Crystal record: K2RbScI6 (R3)

This crystal was derived from K2NaYI6 (R3) by replacing Na by Rb, then replacing Y by Sc.

Method
Our DFT code relaxed the cell in PBEsol, with our DFT code's soft PAW datasets, plane waves to 420 eV, Gaussian smearing of 0.02 eV. That geometry also served for the hybrid HSE06 (VASP). A copy was also relaxed with the machine-learned potential SevenNet-l3i5.

Computing times, on virtual CPUs of a shared Intel Xeon server
Method | k-points | One run
PBEsol (our DFT code) | 4×4×4 | 88 s on 4 CPUs
r2SCAN (our DFT code) | 4×4×4 | 96 s on 4 CPUs
HSE06 (VASP) | 2×2×2 | not given
r2SCAN0 (our DFT code) | 2×2×2 | 4.7 min on 8 CPUs
SevenNet-l3i5 | n/a | 1.6 s on 1 CPU
One run is the wall time to compute the 10-atom cell from scratch, at fixed geometry with those k-points, plus any analysis of its bands, orbitals and charges, which differs between methods. Semilocal runs correct the energies, forces and stresses of HSE06 (VASP) and r2SCAN0 (our DFT code) for a coarse k-mesh, and a single run's time leaves them out.

Spin-orbit coupling is left out of the properties listed below, though the crystal holds I. The formation energy's elemental references include the I2 molecule. The HSE06 k-mesh is coarse, which can put its gap about 0.05 eV off.

Structure
data_K2RbScI6
_symmetry_space_group_name_H-M 'R3'
_symmetry_Int_Tables_number 146
_cell_length_a 8.516
_cell_length_b 8.516
_cell_length_c 21.732
_cell_angle_alpha 90
_cell_angle_beta 90
_cell_angle_gamma 120
loop_
_atom_site_label
_atom_site_fract_x
_atom_site_fract_y
_atom_site_fract_z
Rb1 0 0 0.2119
K1 0 0 0.0111
K2 0 0 0.498
Sc1 0 0 0.7029
I1 0.3704 0.0738 0.1104
I2 0.3191 0.3895 0.2901

K has 6 I at 3.44 to 3.61 Å; Rb has 6 I at 3.50 to 3.64 Å; Sc has 6 I at 2.88 Å.

Properties
Property | Method and value
Band gap (eV) | PBEsol gives 2.65, HSE06 gives 3.90
Formation energy (eV/atom) | PBEsol gives −1.553, SevenNet-l3i5 gives −1.513
Volume per atom (Å³) | PBEsol gives 45.50, SevenNet-l3i5 gives 50.06
Bulk modulus (GPa) | SevenNet-l3i5 gives 7
Highest TO phonon at Γ (cm⁻¹) | PBEsol gives 200, SevenNet-l3i5 gives 181

In PBEsol the gap is direct; the valence edge is mainly I p; the conduction edge is mainly Sc d.

Stability
At 0 K, PBEsol finds no imaginary vibration at the zone centre.